Relaxed structures: HfWTi2O8

Biaxial strain was applied to HfWTi2O8 in the (001) plane. Positive strain is tensile. Indices refer to the conventional cell of the ordered crystal (Pm). The atoms and the rest of the lattice relaxed, so that the only stress is the imposed one.

HfWTi2O8 (Pmm2), -1.5% biaxial strain in the (001) plane, relaxed in PBEsol:
{"group": "Pm", "cell": {"a": 6.285, "b": 3.901, "c": 8.43, "beta": 90.04}, "sites": [["Hf", "1a", 0.501, 0, 0.8599], ["O", "1a", 0.252, 0, 0.7209], ["O", "1a", 0.4987, 0, 0.1031], ["O", "1a", 0.7528, 0, 0.7239], ["O", "1a", 0.9985, 0, 0.3774], ["O", "1b", 0.001, 0.5, 0.6077], ["O", "1b", 0.261, 0.5, 0.2738], ["O", "1b", 0.5004, 0.5, 0.9206], ["O", "1b", 0.7358, 0.5, 0.2746], ["Ti", "1b", 0.4988, 0.5, 0.1588], ["Ti", "1b", 0.999, 0.5, 0.3729], ["W", "1a", 0.001, 0, 0.6064]]}

HfWTi2O8 (Pmm2), -0.75% biaxial strain in the (001) plane, relaxed in PBEsol:
{"group": "Pm", "cell": {"a": 6.333, "b": 3.931, "c": 8.323, "beta": 90.06}, "sites": [["Hf", "1a", 0.5017, 0, 0.8597], ["O", "1a", 0.2529, 0, 0.7201], ["O", "1a", 0.4981, 0, 0.1046], ["O", "1a", 0.7551, 0, 0.7254], ["O", "1a", 0.9976, 0, 0.3756], ["O", "1b", 0.0016, 0.5, 0.6086], ["O", "1b", 0.2601, 0.5, 0.2737], ["O", "1b", 0.5004, 0.5, 0.9189], ["O", "1b", 0.7345, 0.5, 0.2754], ["Ti", "1b", 0.498, 0.5, 0.1593], ["Ti", "1b", 0.9983, 0.5, 0.3719], ["W", "1a", 0.0018, 0, 0.6069]]}

HfWTi2O8 (Pmm2), +0.75% biaxial strain in the (001) plane, relaxed in PBEsol:
{"group": "Pm", "cell": {"a": 6.429, "b": 3.99, "c": 8.116, "beta": 90.02}, "sites": [["Hf", "1a", 0.4996, 0, 0.1407], ["O", "1a", 0.0003, 0, 0.6284], ["O", "1a", 0.247, 0, 0.2762], ["O", "1a", 0.5001, 0, 0.8922], ["O", "1a", 0.752, 0, 0.2765], ["O", "1b", 0.2638, 0.5, 0.7243], ["O", "1b", 0.4995, 0.5, 0.0842], ["O", "1b", 0.7376, 0.5, 0.7255], ["O", "1b", 0.9997, 0.5, 0.3896], ["Ti", "1b", 0.0004, 0.5, 0.6306], ["Ti", "1b", 0.5003, 0.5, 0.8398], ["W", "1a", 0.9997, 0, 0.3921]]}

HfWTi2O8 (Pmm2), +1.5% biaxial strain in the (001) plane, relaxed in PBEsol:
{"group": "Pm", "cell": {"a": 6.476, "b": 4.02, "c": 8.011, "beta": 90.04}, "sites": [["Hf", "1a", 0.4992, 0, 0.141], ["O", "1a", 0.0007, 0, 0.6303], ["O", "1a", 0.2454, 0, 0.275], ["O", "1a", 0.5006, 0, 0.8906], ["O", "1a", 0.7516, 0, 0.277], ["O", "1b", 0.2645, 0.5, 0.7238], ["O", "1b", 0.4995, 0.5, 0.0858], ["O", "1b", 0.7381, 0.5, 0.7254], ["O", "1b", 0.9993, 0.5, 0.3886], ["Ti", "1b", 0.0008, 0.5, 0.6318], ["Ti", "1b", 0.5008, 0.5, 0.8392], ["W", "1a", 0.9993, 0, 0.3915]]}

HfWTi2O8 (Pmm2), +1.5% biaxial strain in the (001) plane, other dimensions held, relaxed in PBEsol:
{"group": "Pm", "cell": {"a": 6.476, "b": 4.02, "c": 8.219, "beta": 90.02}, "sites": [["Hf", "1a", 0.5003, 0, 0.8594], ["O", "1a", 0.2469, 0, 0.7248], ["O", "1a", 0.4998, 0, 0.1051], ["O", "1a", 0.754, 0, 0.7253], ["O", "1a", 0.9997, 0, 0.3759], ["O", "1b", 0, 0.5, 0.6087], ["O", "1b", 0.2617, 0.5, 0.2725], ["O", "1b", 0.5002, 0.5, 0.9166], ["O", "1b", 0.7376, 0.5, 0.2728], ["Ti", "1b", 0.4997, 0.5, 0.1596], ["Ti", "1b", 0.9998, 0.5, 0.3696], ["W", "1a", 0.0003, 0, 0.6096]]}
